Crystal record: Ti2Ge5C7 (R3m)

This crystal was built from Ti2Si5C7 (R3m; itself made from SiC by substitution) by replacing Si by Ge.

How was it computed?
Structure relaxed by HSE06 in our DFT code. Also run on that structure: r2SCAN+SOC (our DFT code). Relaxed separately: r2SCAN (our DFT code).

Computing times, on virtual CPUs of a shared AMD EPYC server
Method | k-points | One run
HSE06 (our DFT code) | 5×5×5 | 59 s on 4 CPUs
r2SCAN (our DFT code) | 9×9×9 | 3.2 min on 1 CPU
r2SCAN+SOC (our DFT code) | 9×9×9 | 3 min on 4 CPUs
TASK (VASP) | 9×9×9 | not given
One run is the wall time to compute the 14-atom cell from scratch, at fixed geometry with those k-points, plus any analysis of its bands, orbitals and charges, which differs between methods. Semilocal runs correct the energies, forces and stresses of HSE06 (our DFT code) for a coarse k-mesh, and a single run's time leaves them out.

The formation energy's elemental references include diamond-cubic C. The HSE06 k-mesh is coarse, which can put its gap about 0.05 eV off.

Where are the atoms?
The crystal is trigonal (R3m). Its primitive cell in POSCAR format:
Ti2Ge5C7
1.0
1.6275 2.819 0
-1.6275 2.819 0
0 -1.8793 18.6598
C Ge Ti
7 5 2
Direct
0.1548 0.1548 0.4643
0.2505 0.2505 0.7515
0.3913 0.3913 0.1739
0.537 0.537 0.6111
0.6777 0.6777 0.033
0.7742 0.7742 0.3226
0.9641 0.9641 0.8923
0.286 0.286 0.8579
0.5722 0.5722 0.7165
0.7133 0.7133 0.14
0.8099 0.8099 0.4297
0.9996 0.9996 0.9988
0.1915 0.1915 0.5746
0.428 0.428 0.284

What does the calculation predict?
Method | Band gap (eV) | Formation energy (eV/atom) | Volume per atom (Å³) | Harmonic-mean electron mass (m_e)
HSE06 | 1.49 | 0.225 | 12.23 | n/a
r2SCAN | 1.01 | 0.174 | 12.31 | 0.556
r2SCAN+SOC | 1.03 | n/a | n/a | 0.548

In HSE06 the gap is indirect. The tight-binding model GFN1-xTB disagrees on the harmonic-mean electron mass, giving 2.497 m_e.

What is known of its stability?
At 0 K, HSE06 finds no imaginary vibration at the zone centre. In HSE06 it is unstable against its elements.